Relaxed structures: Cd7ZnO8

In Cd7ZnO8, one Cd atom in 14 (site 3 of 4) was replaced by Cu, In or Sb. All runs used one cell of 32 atoms, in which the atoms and the lattice relaxed.

Cd7ZnO8 (P4/mmm), relaxed in r2SCAN (VASP):
{"group": "P4/mmm", "cell": {"a": 4.687, "c": 9.334}, "sites": [["Cd", "1b", 0, 0, 0.5], ["Cd", "1c", 0.5, 0.5, 0], ["Cd", "1d", 0.5, 0.5, 0.5], ["Cd", "4i", 0, 0.5, 0.2453], ["O", "2e", 0, 0.5, 0.5], ["O", "2f", 0, 0.5, 0], ["O", "2g", 0, 0, 0.2273], ["O", "2h", 0.5, 0.5, 0.2527], ["Zn", "1a", 0, 0, 0]]}

Cd7ZnO8 (P4/mmm), relaxed in PBEsol (Quantum ESPRESSO):
{"group": "P4/mmm", "cell": {"a": 4.657, "c": 9.285}, "sites": [["Cd", "1b", 0, 0, 0.5], ["Cd", "1c", 0.5, 0.5, 0], ["Cd", "1d", 0.5, 0.5, 0.5], ["Cd", "4i", 0, 0.5, 0.2455], ["O", "2e", 0, 0.5, 0.5], ["O", "2f", 0, 0.5, 0], ["O", "2g", 0, 0, 0.2269], ["O", "2h", 0.5, 0.5, 0.2527], ["Zn", "1a", 0, 0, 0]]}

Cu substituting for Cd (site 3 of 4) in Cd7ZnO8 (P4/mmm), 1 in 14, spin-polarized, relaxed in r2SCAN (VASP):
{"group": "I4/mmm", "cell": {"a": 6.599, "c": 18.496}, "sites": [["Cd", "2a", 0, 0, 0], ["Cd", "4c", 0, 0.5, 0], ["Cd", "4e", 0, 0, 0.2497], ["Cd", "16m", 0.2485, 0.2485, 0.3743], ["Cu", "2b", 0, 0, 0.5], ["O", "4e", 0, 0, 0.1235], ["O", "4e", 0, 0, 0.3916], ["O", "8f", 0.25, 0.25, 0.25], ["O", "8g", 0, 0.5, 0.1374], ["O", "8h", 0.245, 0.245, 0.5], ["Zn", "4d", 0, 0.5, 0.25]]}

Cu substituting for Cd (site 3 of 4) in Cd7ZnO8 (P4/mmm), 1 in 14, spin-polarized, relaxed in PBEsol (Quantum ESPRESSO):
{"group": "I4/mmm", "cell": {"a": 6.548, "c": 18.453}, "sites": [["Cd", "2a", 0, 0, 0], ["Cd", "4c", 0, 0.5, 0], ["Cd", "4e", 0, 0, 0.2495], ["Cd", "16m", 0.2483, 0.2483, 0.3742], ["Cu", "2b", 0, 0, 0.5], ["O", "4e", 0, 0, 0.123], ["O", "4e", 0, 0, 0.3921], ["O", "8f", 0.25, 0.25, 0.25], ["O", "8g", 0, 0.5, 0.1376], ["O", "8h", 0.2434, 0.2434, 0.5], ["Zn", "4d", 0, 0.5, 0.25]]}

In substituting for Cd (site 3 of 4) in Cd7ZnO8 (P4/mmm), 1 in 14, relaxed in r2SCAN (VASP):
{"group": "I4/mmm", "cell": {"a": 6.632, "c": 18.755}, "sites": [["Cd", "2a", 0, 0, 0], ["Cd", "4c", 0, 0.5, 0], ["Cd", "4e", 0, 0, 0.2502], ["Cd", "16m", 0.2492, 0.2492, 0.1282], ["In", "2b", 0, 0, 0.5], ["O", "4e", 0, 0, 0.1203], ["O", "4e", 0, 0, 0.383], ["O", "8f", 0.25, 0.25, 0.25], ["O", "8g", 0, 0.5, 0.1372], ["O", "8h", 0.2383, 0.2383, 0.5], ["Zn", "4d", 0, 0.5, 0.25]]}

In substituting for Cd (site 3 of 4) in Cd7ZnO8 (P4/mmm), 1 in 14, relaxed in PBEsol (Quantum ESPRESSO):
{"group": "I4/mmm", "cell": {"a": 6.589, "c": 18.655}, "sites": [["Cd", "2a", 0, 0, 0], ["Cd", "4c", 0, 0.5, 0], ["Cd", "4e", 0, 0, 0.2502], ["Cd", "16m", 0.2493, 0.2493, 0.1281], ["In", "2b", 0, 0, 0.5], ["O", "4e", 0, 0, 0.1199], ["O", "4e", 0, 0, 0.383], ["O", "8f", 0.25, 0.25, 0.25], ["O", "8g", 0, 0.5, 0.1373], ["O", "8h", 0.2383, 0.2383, 0.5], ["Zn", "4d", 0, 0.5, 0.25]]}

Sb substituting for Cd (site 3 of 4) in Cd7ZnO8 (P4/mmm), 1 in 14, relaxed in r2SCAN (VASP):
{"group": "I4/mmm", "cell": {"a": 6.666, "c": 18.824}, "sites": [["Cd", "2a", 0, 0, 0], ["Cd", "4c", 0, 0.5, 0], ["Cd", "4e", 0, 0, 0.2503], ["Cd", "16m", 0.2475, 0.2475, 0.1291], ["O", "4e", 0, 0, 0.1216], ["O", "4e", 0, 0, 0.3789], ["O", "8f", 0.25, 0.25, 0.25], ["O", "8g", 0, 0.5, 0.1362], ["O", "8h", 0.2457, 0.2457, 0.5], ["Sb", "2b", 0, 0, 0.5], ["Zn", "4d", 0, 0.5, 0.25]]}

Sb substituting for Cd (site 3 of 4) in Cd7ZnO8 (P4/mmm), 1 in 14, relaxed in PBEsol (Quantum ESPRESSO):
{"group": "I4/mmm", "cell": {"a": 6.626, "c": 18.727}, "sites": [["Cd", "2a", 0, 0, 0], ["Cd", "4c", 0, 0.5, 0], ["Cd", "4e", 0, 0, 0.2502], ["Cd", "16m", 0.2475, 0.2475, 0.1291], ["O", "4e", 0, 0, 0.1215], ["O", "4e", 0, 0, 0.3783], ["O", "8f", 0.25, 0.25, 0.25], ["O", "8g", 0, 0.5, 0.1365], ["O", "8h", 0.2465, 0.2465, 0.5], ["Sb", "2b", 0, 0, 0.5], ["Zn", "4d", 0, 0.5, 0.25]]}
